Relaxed structures: Mg2Hg3Se3Te2

Biaxial strain was applied to Mg2Hg3Se3Te2 in the (0001) plane. Positive strain is tensile. Indices refer to the conventional cell of the ordered crystal (R3m). The atoms and the rest of the lattice relaxed, so that the only stress is the imposed one.

Mg2Hg3Se3Te2 (R3m), relaxed in r2SCAN (our DFT code):
{"group": "R3m", "cell": {"a": 4.445, "c": 53.859}, "sites": [["Hg", "3a", 0, 0, 0.199], ["Hg", "3a", 0, 0, 0.3979], ["Hg", "3a", 0, 0, 0.6056], ["Mg", "3a", 0, 0, 0.0026], ["Mg", "3a", 0, 0, 0.7949], ["Se", "3a", 0, 0, 0.3481], ["Se", "3a", 0, 0, 0.7472], ["Se", "3a", 0, 0, 0.9548], ["Te", "3a", 0, 0, 0.1467], ["Te", "3a", 0, 0, 0.553]]}

Mg2Hg3Se3Te2 (R3m), relaxed in PBEsol (our DFT code):
{"group": "R3m", "cell": {"a": 4.419, "c": 53.446}, "sites": [["Hg", "3a", 0, 0, 0.3943], ["Hg", "3a", 0, 0, 0.602], ["Hg", "3a", 0, 0, 0.8007], ["Mg", "3a", 0, 0, 0.2051], ["Mg", "3a", 0, 0, 0.9974], ["Se", "3a", 0, 0, 0.0456], ["Se", "3a", 0, 0, 0.2532], ["Se", "3a", 0, 0, 0.6519], ["Te", "3a", 0, 0, 0.4469], ["Te", "3a", 0, 0, 0.8529]]}

Mg2Hg3Se3Te2 (R3m), relaxed in N12 (VASP):
{"group": "R3m", "cell": {"a": 4.433, "c": 53.665}, "sites": [["Hg", "3a", 0, 0, 0.1989], ["Hg", "3a", 0, 0, 0.3979], ["Hg", "3a", 0, 0, 0.6056], ["Mg", "3a", 0, 0, 0.0028], ["Mg", "3a", 0, 0, 0.7948], ["Se", "3a", 0, 0, 0.348], ["Se", "3a", 0, 0, 0.7473], ["Se", "3a", 0, 0, 0.9551], ["Te", "3a", 0, 0, 0.1465], ["Te", "3a", 0, 0, 0.5529]]}

Mg2Hg3Se3Te2 (R3m), relaxed in HSE06 (our DFT code):
{"group": "R3m", "cell": {"a": 4.441, "c": 53.875}, "sites": [["Hg", "3a", 0, 0, 0.3949], ["Hg", "3a", 0, 0, 0.6021], ["Hg", "3a", 0, 0, 0.8007], ["Mg", "3a", 0, 0, 0.2048], ["Mg", "3a", 0, 0, 0.9976], ["Se", "3a", 0, 0, 0.0454], ["Se", "3a", 0, 0, 0.2527], ["Se", "3a", 0, 0, 0.6516], ["Te", "3a", 0, 0, 0.4471], ["Te", "3a", 0, 0, 0.853]]}

Mg2Hg3Se3Te2 (R3m), relaxed in PBEsol+D3(BJ) (SIESTA):
{"group": "R3m", "cell": {"a": 4.408, "c": 52.64}, "sites": [["Hg", "3a", 0, 0, 0.1995], ["Hg", "3a", 0, 0, 0.398], ["Hg", "3a", 0, 0, 0.6068], ["Mg", "3a", 0, 0, 0.0031], ["Mg", "3a", 0, 0, 0.7944], ["Se", "3a", 0, 0, 0.3475], ["Se", "3a", 0, 0, 0.746], ["Se", "3a", 0, 0, 0.9545], ["Te", "3a", 0, 0, 0.1467], ["Te", "3a", 0, 0, 0.5535]]}

Mg2Hg3Se3Te2 (R3m), -3% biaxial strain in the (0001) plane, relaxed in r2SCAN (our DFT code):
{"group": "R3m", "cell": {"a": 4.312, "c": 55.281}, "sites": [["Hg", "3a", 0, 0, 0.198], ["Hg", "3a", 0, 0, 0.3971], ["Hg", "3a", 0, 0, 0.6045], ["Mg", "3a", 0, 0, 0.0021], ["Mg", "3a", 0, 0, 0.7944], ["Se", "3a", 0, 0, 0.3489], ["Se", "3a", 0, 0, 0.748], ["Se", "3a", 0, 0, 0.9555], ["Te", "3a", 0, 0, 0.1476], ["Te", "3a", 0, 0, 0.5538]]}

Mg2Hg3Se3Te2 (R3m), -3% biaxial strain in the (0001) plane, relaxed in PBEsol (our DFT code):
{"group": "R3m", "cell": {"a": 4.286, "c": 54.936}, "sites": [["Hg", "3a", 0, 0, 0.1983], ["Hg", "3a", 0, 0, 0.3971], ["Hg", "3a", 0, 0, 0.6046], ["Mg", "3a", 0, 0, 0.002], ["Mg", "3a", 0, 0, 0.7943], ["Se", "3a", 0, 0, 0.349], ["Se", "3a", 0, 0, 0.7477], ["Se", "3a", 0, 0, 0.9551], ["Te", "3a", 0, 0, 0.148], ["Te", "3a", 0, 0, 0.5539]]}

Mg2Hg3Se3Te2 (R3m), -3% biaxial strain in the (0001) plane, relaxed in HSE06 (our DFT code):
{"group": "R3m", "cell": {"a": 4.308, "c": 55.198}, "sites": [["Hg", "3a", 0, 0, 0.3958], ["Hg", "3a", 0, 0, 0.6028], ["Hg", "3a", 0, 0, 0.8017], ["Mg", "3a", 0, 0, 0.2054], ["Mg", "3a", 0, 0, 0.9982], ["Se", "3a", 0, 0, 0.0448], ["Se", "3a", 0, 0, 0.252], ["Se", "3a", 0, 0, 0.6509], ["Te", "3a", 0, 0, 0.4464], ["Te", "3a", 0, 0, 0.8521]]}

Mg2Hg3Se3Te2 (R3m), -3% biaxial strain in the (0001) plane, relaxed in PBEsol+D3(BJ) (SIESTA):
{"group": "R3m", "cell": {"a": 4.276, "c": 54.412}, "sites": [["Hg", "3a", 0, 0, 0.3947], ["Hg", "3a", 0, 0, 0.603], ["Hg", "3a", 0, 0, 0.8016], ["Mg", "3a", 0, 0, 0.206], ["Mg", "3a", 0, 0, 0.9978], ["Se", "3a", 0, 0, 0.0447], ["Se", "3a", 0, 0, 0.2527], ["Se", "3a", 0, 0, 0.6514], ["Te", "3a", 0, 0, 0.4459], ["Te", "3a", 0, 0, 0.8521]]}

Mg2Hg3Se3Te2 (R3m), -1.5% biaxial strain in the (0001) plane, relaxed in r2SCAN (our DFT code):
{"group": "R3m", "cell": {"a": 4.379, "c": 54.558}, "sites": [["Hg", "3a", 0, 0, 0.3949], ["Hg", "3a", 0, 0, 0.6025], ["Hg", "3a", 0, 0, 0.8015], ["Mg", "3a", 0, 0, 0.2053], ["Mg", "3a", 0, 0, 0.9976], ["Se", "3a", 0, 0, 0.0448], ["Se", "3a", 0, 0, 0.2524], ["Se", "3a", 0, 0, 0.6515], ["Te", "3a", 0, 0, 0.4466], ["Te", "3a", 0, 0, 0.8528]]}

Mg2Hg3Se3Te2 (R3m), -1.5% biaxial strain in the (0001) plane, relaxed in PBEsol (our DFT code):
{"group": "R3m", "cell": {"a": 4.352, "c": 54.177}, "sites": [["Hg", "3a", 0, 0, 0.3948], ["Hg", "3a", 0, 0, 0.6024], ["Hg", "3a", 0, 0, 0.8012], ["Mg", "3a", 0, 0, 0.2054], ["Mg", "3a", 0, 0, 0.9977], ["Se", "3a", 0, 0, 0.0453], ["Se", "3a", 0, 0, 0.2528], ["Se", "3a", 0, 0, 0.6515], ["Te", "3a", 0, 0, 0.4465], ["Te", "3a", 0, 0, 0.8524]]}

Mg2Hg3Se3Te2 (R3m), -1.5% biaxial strain in the (0001) plane, relaxed in HSE06 (our DFT code):
{"group": "R3m", "cell": {"a": 4.375, "c": 54.527}, "sites": [["Hg", "3a", 0, 0, 0.3953], ["Hg", "3a", 0, 0, 0.6024], ["Hg", "3a", 0, 0, 0.8012], ["Mg", "3a", 0, 0, 0.2051], ["Mg", "3a", 0, 0, 0.9979], ["Se", "3a", 0, 0, 0.0451], ["Se", "3a", 0, 0, 0.2524], ["Se", "3a", 0, 0, 0.6513], ["Te", "3a", 0, 0, 0.4468], ["Te", "3a", 0, 0, 0.8526]]}

Mg2Hg3Se3Te2 (R3m), -1.5% biaxial strain in the (0001) plane, relaxed in PBEsol+D3(BJ) (SIESTA):
{"group": "R3m", "cell": {"a": 4.342, "c": 53.527}, "sites": [["Hg", "3a", 0, 0, 0.3939], ["Hg", "3a", 0, 0, 0.6025], ["Hg", "3a", 0, 0, 0.801], ["Mg", "3a", 0, 0, 0.2058], ["Mg", "3a", 0, 0, 0.9974], ["Se", "3a", 0, 0, 0.0451], ["Se", "3a", 0, 0, 0.2534], ["Se", "3a", 0, 0, 0.652], ["Te", "3a", 0, 0, 0.4462], ["Te", "3a", 0, 0, 0.8527]]}

Mg2Hg3Se3Te2 (R3m), +1.5% biaxial strain in the (0001) plane, relaxed in r2SCAN (our DFT code):
{"group": "R3m", "cell": {"a": 4.512, "c": 53.186}, "sites": [["Hg", "3a", 0, 0, 0.3939], ["Hg", "3a", 0, 0, 0.6017], ["Hg", "3a", 0, 0, 0.8005], ["Mg", "3a", 0, 0, 0.2048], ["Mg", "3a", 0, 0, 0.9971], ["Se", "3a", 0, 0, 0.0456], ["Se", "3a", 0, 0, 0.2531], ["Se", "3a", 0, 0, 0.6522], ["Te", "3a", 0, 0, 0.4473], ["Te", "3a", 0, 0, 0.8537]]}

Mg2Hg3Se3Te2 (R3m), +1.5% biaxial strain in the (0001) plane, relaxed in PBEsol (our DFT code):
{"group": "R3m", "cell": {"a": 4.485, "c": 52.746}, "sites": [["Hg", "3a", 0, 0, 0.1998], ["Hg", "3a", 0, 0, 0.3983], ["Hg", "3a", 0, 0, 0.6062], ["Mg", "3a", 0, 0, 0.0029], ["Mg", "3a", 0, 0, 0.7952], ["Se", "3a", 0, 0, 0.3477], ["Se", "3a", 0, 0, 0.7465], ["Se", "3a", 0, 0, 0.954], ["Te", "3a", 0, 0, 0.1466], ["Te", "3a", 0, 0, 0.5527]]}

Mg2Hg3Se3Te2 (R3m), +1.5% biaxial strain in the (0001) plane, relaxed in HSE06 (our DFT code):
{"group": "R3m", "cell": {"a": 4.508, "c": 53.248}, "sites": [["Hg", "3a", 0, 0, 0.3945], ["Hg", "3a", 0, 0, 0.6017], ["Hg", "3a", 0, 0, 0.8003], ["Mg", "3a", 0, 0, 0.2045], ["Mg", "3a", 0, 0, 0.9974], ["Se", "3a", 0, 0, 0.0457], ["Se", "3a", 0, 0, 0.253], ["Se", "3a", 0, 0, 0.6519], ["Te", "3a", 0, 0, 0.4475], ["Te", "3a", 0, 0, 0.8534]]}

Mg2Hg3Se3Te2 (R3m), +1.5% biaxial strain in the (0001) plane, relaxed in PBEsol+D3(BJ) (SIESTA):
{"group": "R3m", "cell": {"a": 4.474, "c": 51.775}, "sites": [["Hg", "3a", 0, 0, 0.3925], ["Hg", "3a", 0, 0, 0.6016], ["Hg", "3a", 0, 0, 0.7999], ["Mg", "3a", 0, 0, 0.2052], ["Mg", "3a", 0, 0, 0.9965], ["Se", "3a", 0, 0, 0.046], ["Se", "3a", 0, 0, 0.2545], ["Se", "3a", 0, 0, 0.6531], ["Te", "3a", 0, 0, 0.4469], ["Te", "3a", 0, 0, 0.8538]]}

Mg2Hg3Se3Te2 (R3m), +3% biaxial strain in the (0001) plane, relaxed in r2SCAN (our DFT code):
{"group": "R3m", "cell": {"a": 4.579, "c": 52.547}, "sites": [["Hg", "3a", 0, 0, 0.1999], ["Hg", "3a", 0, 0, 0.3987], ["Hg", "3a", 0, 0, 0.6065], ["Mg", "3a", 0, 0, 0.0031], ["Mg", "3a", 0, 0, 0.7955], ["Se", "3a", 0, 0, 0.3475], ["Se", "3a", 0, 0, 0.7466], ["Se", "3a", 0, 0, 0.9541], ["Te", "3a", 0, 0, 0.1459], ["Te", "3a", 0, 0, 0.5523]]}

Mg2Hg3Se3Te2 (R3m), +3% biaxial strain in the (0001) plane, relaxed in PBEsol (our DFT code):
{"group": "R3m", "cell": {"a": 4.551, "c": 52.082}, "sites": [["Hg", "3a", 0, 0, 0.3934], ["Hg", "3a", 0, 0, 0.6013], ["Hg", "3a", 0, 0, 0.7998], ["Mg", "3a", 0, 0, 0.2045], ["Mg", "3a", 0, 0, 0.9968], ["Se", "3a", 0, 0, 0.0463], ["Se", "3a", 0, 0, 0.2538], ["Se", "3a", 0, 0, 0.6526], ["Te", "3a", 0, 0, 0.4476], ["Te", "3a", 0, 0, 0.8538]]}

Mg2Hg3Se3Te2 (R3m), +3% biaxial strain in the (0001) plane, relaxed in N12 (VASP):
{"group": "R3m", "cell": {"a": 4.566, "c": 52.441}, "sites": [["Hg", "3a", 0, 0, 0.3936], ["Hg", "3a", 0, 0, 0.6014], ["Hg", "3a", 0, 0, 0.8003], ["Mg", "3a", 0, 0, 0.2047], ["Mg", "3a", 0, 0, 0.9968], ["Se", "3a", 0, 0, 0.0455], ["Se", "3a", 0, 0, 0.2532], ["Se", "3a", 0, 0, 0.6525], ["Te", "3a", 0, 0, 0.4477], ["Te", "3a", 0, 0, 0.8543]]}

Mg2Hg3Se3Te2 (R3m), +3% biaxial strain in the (0001) plane, relaxed in HSE06 (our DFT code):
{"group": "R3m", "cell": {"a": 4.575, "c": 52.648}, "sites": [["Hg", "3a", 0, 0, 0.3942], ["Hg", "3a", 0, 0, 0.6014], ["Hg", "3a", 0, 0, 0.7999], ["Mg", "3a", 0, 0, 0.2043], ["Mg", "3a", 0, 0, 0.9972], ["Se", "3a", 0, 0, 0.0461], ["Se", "3a", 0, 0, 0.2532], ["Se", "3a", 0, 0, 0.6522], ["Te", "3a", 0, 0, 0.4478], ["Te", "3a", 0, 0, 0.8537]]}

Mg2Hg3Se3Te2 (R3m), +3% biaxial strain in the (0001) plane, relaxed in PBEsol+D3(BJ) (SIESTA):
{"group": "R3m", "cell": {"a": 4.54, "c": 50.917}, "sites": [["Hg", "3a", 0, 0, 0.3917], ["Hg", "3a", 0, 0, 0.6011], ["Hg", "3a", 0, 0, 0.7994], ["Mg", "3a", 0, 0, 0.2049], ["Mg", "3a", 0, 0, 0.9962], ["Se", "3a", 0, 0, 0.0464], ["Se", "3a", 0, 0, 0.255], ["Se", "3a", 0, 0, 0.6536], ["Te", "3a", 0, 0, 0.4472], ["Te", "3a", 0, 0, 0.8544]]}

Mg2Hg3Se3Te2 (R3m), +3% biaxial strain in the (0001) plane, other dimensions held, relaxed in r2SCAN (our DFT code):
{"group": "R3m", "cell": {"a": 4.579, "c": 53.861}, "sites": [["Hg", "3a", 0, 0, 0.1996], ["Hg", "3a", 0, 0, 0.3984], ["Hg", "3a", 0, 0, 0.6058], ["Mg", "3a", 0, 0, 0.0026], ["Mg", "3a", 0, 0, 0.7953], ["Se", "3a", 0, 0, 0.348], ["Se", "3a", 0, 0, 0.7471], ["Se", "3a", 0, 0, 0.9543], ["Te", "3a", 0, 0, 0.1464], ["Te", "3a", 0, 0, 0.5525]]}

Mg2Hg3Se3Te2 (R3m), +3% biaxial strain in the (0001) plane, other dimensions held, relaxed in PBEsol (our DFT code):
{"group": "R3m", "cell": {"a": 4.551, "c": 53.446}, "sites": [["Hg", "3a", 0, 0, 0.3941], ["Hg", "3a", 0, 0, 0.6016], ["Hg", "3a", 0, 0, 0.8001], ["Mg", "3a", 0, 0, 0.2047], ["Mg", "3a", 0, 0, 0.9974], ["Se", "3a", 0, 0, 0.0461], ["Se", "3a", 0, 0, 0.2533], ["Se", "3a", 0, 0, 0.652], ["Te", "3a", 0, 0, 0.4475], ["Te", "3a", 0, 0, 0.8532]]}

Mg2Hg3Se3Te2 (R3m), +3% biaxial strain in the (0001) plane, other dimensions held, relaxed in HSE06 (our DFT code):
{"group": "R3m", "cell": {"a": 4.575, "c": 53.875}, "sites": [["Hg", "3a", 0, 0, 0.3948], ["Hg", "3a", 0, 0, 0.6017], ["Hg", "3a", 0, 0, 0.8002], ["Mg", "3a", 0, 0, 0.2044], ["Mg", "3a", 0, 0, 0.9976], ["Se", "3a", 0, 0, 0.0459], ["Se", "3a", 0, 0, 0.2528], ["Se", "3a", 0, 0, 0.6517], ["Te", "3a", 0, 0, 0.4477], ["Te", "3a", 0, 0, 0.8532]]}

Mg2Hg3Se3Te2 (R3m), +3% biaxial strain in the (0001) plane, other dimensions held, relaxed in PBEsol+D3(BJ) (SIESTA):
{"group": "R3m", "cell": {"a": 4.54, "c": 52.649}, "sites": [["Hg", "3a", 0, 0, 0.393], ["Hg", "3a", 0, 0, 0.6014], ["Hg", "3a", 0, 0, 0.7998], ["Mg", "3a", 0, 0, 0.205], ["Mg", "3a", 0, 0, 0.9971], ["Se", "3a", 0, 0, 0.0463], ["Se", "3a", 0, 0, 0.2542], ["Se", "3a", 0, 0, 0.6526], ["Te", "3a", 0, 0, 0.4472], ["Te", "3a", 0, 0, 0.8535]]}
